Relaxed structures: V2AlC

In V2AlC, one Al atom in 8 was replaced by Ga or Hg. All runs used one cell of 32 atoms, in which the atoms and the lattice relaxed.

Ga substituting for Al in V2AlC (P63/mmc), 1 in 8, relaxed in r2SCAN (VASP):
{"group": "P-6m2", "cell": {"a": 5.774, "c": 13.089}, "sites": [["Al", "1f", "2/3", "1/3", 0.5], ["Al", "3j", 0.5003, 0.0007, 0], ["Al", "3k", 0.1667, 0.3335, 0.5], ["C", "2h", "1/3", "2/3", 0.2493], ["C", "6n", 0.3331, 0.1666, 0.2497], ["Ga", "1a", 0, 0, 0], ["V", "2g", 0, 0, 0.336], ["V", "2i", "2/3", "1/3", 0.1638], ["V", "6n", 0.0003, 0.5001, 0.3358], ["V", "6n", 0.1664, 0.3327, 0.1632]]}

Ga substituting for Al in V2AlC (P63/mmc), 1 in 8, relaxed in PBEsol (GPAW):
{"group": "P-6m2", "cell": {"a": 5.774, "c": 13.013}, "sites": [["Al", "1f", "2/3", "1/3", 0.5], ["Al", "3j", 0.5004, 0.0007, 0], ["Al", "3k", 0.1667, 0.3334, 0.5], ["C", "2h", "1/3", "2/3", 0.2493], ["C", "6n", 0.3331, 0.1665, 0.2496], ["Ga", "1a", 0, 0, 0], ["V", "2g", 0, 0, 0.3354], ["V", "2i", "2/3", "1/3", 0.1643], ["V", "6n", 0.0003, 0.5001, 0.3353], ["V", "6n", 0.1664, 0.3328, 0.1637]]}

Hg substituting for Al in V2AlC (P63/mmc), 1 in 8, relaxed in r2SCAN (VASP):
{"group": "P-6m2", "cell": {"a": 5.797, "c": 13.214}, "sites": [["Al", "1f", "2/3", "1/3", 0.5], ["Al", "3j", 0.0002, 0.5001, 0], ["Al", "3k", 0.1664, 0.3328, 0.5], ["C", "2h", "1/3", "2/3", 0.2525], ["C", "6n", 0.3336, 0.1668, 0.2518], ["Hg", "1a", 0, 0, 0], ["V", "2g", 0, 0, 0.3368], ["V", "2i", "2/3", "1/3", 0.167], ["V", "6n", 0.1679, 0.3359, 0.1685], ["V", "6n", 0.5004, 0.0007, 0.3373]]}

Hg substituting for Al in V2AlC (P63/mmc), 1 in 8, relaxed in PBEsol (GPAW):
{"group": "P-6m2", "cell": {"a": 5.798, "c": 13.126}, "sites": [["Al", "1f", "2/3", "1/3", 0.5], ["Al", "3j", 0.5001, 0.0001, 0], ["Al", "3k", 0.1663, 0.3327, 0.5], ["C", "2h", "1/3", "2/3", 0.2527], ["C", "6n", 0.3336, 0.1668, 0.2517], ["Hg", "1a", 0, 0, 0], ["V", "2g", 0, 0, 0.3361], ["V", "2i", "2/3", "1/3", 0.1675], ["V", "6n", 0.1679, 0.3359, 0.169], ["V", "6n", 0.5004, 0.0008, 0.3365]]}
